Relaxed structures: Ni4S

The outermost plane of Ni on both faces of a (001) film of Ni4S was replaced by Mn, Cu or Pd. The film has 20 atoms in its cell. They relaxed, at the in-plane lattice that an earlier step gave it.

A (001) film of Ni4S, about 10 Å thick, relaxed in PBEsol (GPAW):
20
Lattice="4.6278 0 0 0 4.6278 0 0 0 22.1193" pbc="T T F"
Ni 0.568 1.197 6.691
Ni 4.06 3.43 6.691
S 2.314 2.314 7.07
Ni 3.334 0.676 8.08
Ni 1.294 3.952 8.08
Ni 1.129 1.666 9.004
Ni 3.499 2.962 9.004
S 0 0 9.78
Ni 2.958 1.106 10.608
Ni 1.67 3.522 10.608
Ni 0.644 1.208 11.511
Ni 3.984 3.419 11.511
S 2.314 2.314 12.339
Ni 3.443 0.648 13.115
Ni 1.185 3.98 13.115
Ni 1.02 1.638 14.039
Ni 3.607 2.99 14.039
S 0 0 15.049
Ni 2.882 1.116 15.429
Ni 1.746 3.511 15.429

A (001) film of Ni4S, about 10 Å thick, with Mn for the outermost Ni, spin-polarized, relaxed in PBEsol (GPAW):
20
Lattice="4.6278 0 0 0 4.6278 0 0 0 21.7244" pbc="T T F"
Mn 0.598 1.132 6.307
Mn 4.03 3.496 6.307
S 2.314 2.314 6.963
Ni 3.406 0.672 7.862
Ni 1.222 3.956 7.862
Ni 1.109 1.64 8.778
Ni 3.519 2.988 8.778
S 0 0 9.629
Ni 2.955 1.104 10.392
Ni 1.672 3.524 10.392
Ni 0.641 1.21 11.332
Ni 3.986 3.417 11.332
S 2.314 2.314 12.095
Ni 3.423 0.674 12.946
Ni 1.205 3.954 12.946
Ni 1.092 1.642 13.862
Ni 3.536 2.986 13.862
S 0 0 14.762
Mn 2.912 1.182 15.417
Mn 1.716 3.446 15.417

A (001) film of Ni4S, about 10 Å thick, with Cu for the outermost Ni, relaxed in PBEsol (GPAW):
20
Lattice="4.6278 0 0 0 4.6278 0 0 0 21.7244" pbc="T T F"
Cu 0.503 1.121 6.451
Cu 4.125 3.507 6.451
S 2.314 2.314 6.831
Ni 3.308 0.687 7.922
Ni 1.32 3.941 7.922
Ni 1.127 1.647 8.799
Ni 3.501 2.981 8.799
S 0 0 9.582
Ni 2.962 1.112 10.412
Ni 1.666 3.515 10.412
Ni 0.648 1.201 11.313
Ni 3.98 3.426 11.313
S 2.314 2.314 12.142
Ni 3.441 0.667 12.925
Ni 1.187 3.961 12.925
Ni 0.994 1.627 13.802
Ni 3.634 3.001 13.802
S 0 0 14.893
Cu 2.817 1.193 15.274
Cu 1.811 3.435 15.274

A (001) film of Ni4S, about 10 Å thick, with Pd for the outermost Ni, relaxed in PBEsol (GPAW):
20
Lattice="4.6278 0 0 0 4.6278 0 0 0 21.7244" pbc="T T F"
Pd 0.64 1.148 6.175
Pd 3.988 3.479 6.175
S 2.314 2.314 7.032
Ni 3.381 0.675 7.89
Ni 1.247 3.952 7.89
Ni 1.122 1.664 8.807
Ni 3.506 2.964 8.807
S 0 0 9.59
Ni 2.957 1.104 10.41
Ni 1.671 3.523 10.41
Ni 0.643 1.21 11.315
Ni 3.985 3.418 11.315
S 2.314 2.314 12.135
Ni 3.436 0.65 12.917
Ni 1.192 3.978 12.917
Ni 1.067 1.638 13.834
Ni 3.561 2.989 13.834
S 0 0 14.692
Pd 2.954 1.166 15.55
Pd 1.674 3.462 15.55
